Crystal record: PbSiC (Cm)

This crystal was derived from GeSiC (Cm; itself made from C by substitution) by replacing Ge by Pb.

r2SCAN: meta-GGA DFT (our DFT code), gave the structure
HSE06: hybrid DFT (our DFT code), relaxed for itself
PBEsol: plane-wave DFT (our DFT code), relaxed for itself
GAM: plane-wave DFT (VASP), relaxed for itself

Computing times, on virtual CPUs of a shared AMD EPYC server
Method | k-points | One run
r2SCAN (our DFT code) | 11×8×11 | 3.4 min on 1 CPU
PBEsol (our DFT code) | 11×8×11 | 2.2 min on 1 CPU
GAM (VASP) | 11×8×11 | not given
r2SCAN+SOC (our DFT code) | 11×8×11 | 3 min on 2 CPUs
HSE06 (our DFT code) | 9×7×9 | 60 s on 8 CPUs
HISS+SOC (our DFT code) | 9×7×9 | 4.1 min on 16 CPUs
One run is the wall time to compute the 6-atom cell from scratch, at fixed geometry with those k-points, plus any analysis of its bands, orbitals and charges, which differs between methods.

An atom moved by 1.5 Å as the cell relaxed, so its bonds may not be those that it was built with. The cell's proportions changed by 73% as it relaxed. A machine-learned potential finds that this structure, once disturbed, distorts and gains at least 225 meV per atom. The formation energy's elemental references include diamond-cubic C. HSE06 tends to make a metal's bands too wide and its moments too large, so a GGA is often nearer to measurement. GAM is a nonseparable gradient functional of the Minnesota family, made for molecules, including those with transition metals. The density of states is a broadened average over interpolated bands, and can be 20% or more from the value at the Fermi level itself.

The crystal is monoclinic (Cm). Its primitive cell in fractional coordinates:
a, b, c = 3.164, 8.123, 8.254 Å; α, β, γ = 138.35°, 101.05°, 90°
C 0.4705 0.4712 0.941
C 0.3479 0.2844 0.6959
Si 0.6389 0.7115 0.2778
Si 0.7417 0.125 0.4835
Pb 0.0489 0.0341 0.0979
Pb 0.252 0.6239 0.5039

Method | Formation energy (eV/atom) | Volume per atom (Å³) | Density of states at E_F (states/eV per atom) | Highest phonon at Γ (cm⁻¹)
r2SCAN | 0.593 | 22.50 | 0.30 | 1685
HSE06 | 0.683 | 22.51 | 0.29 | 1742
PBEsol | 0.636 | 21.62 | 0.33 | 1654
GAM | 0.710 | 24.20 | 0.33 | n/a

It has no band gap in r2SCAN. It has none in HSE06 or HISS+SOC either. The machine-learned potential MACE-MPA-0 has no result, as it relaxes the crystal to another structure.

At 0 K, r2SCAN finds it unstable, with imaginary vibration at the zone centre (down to 50i cm⁻¹). In r2SCAN it is unstable against its elements.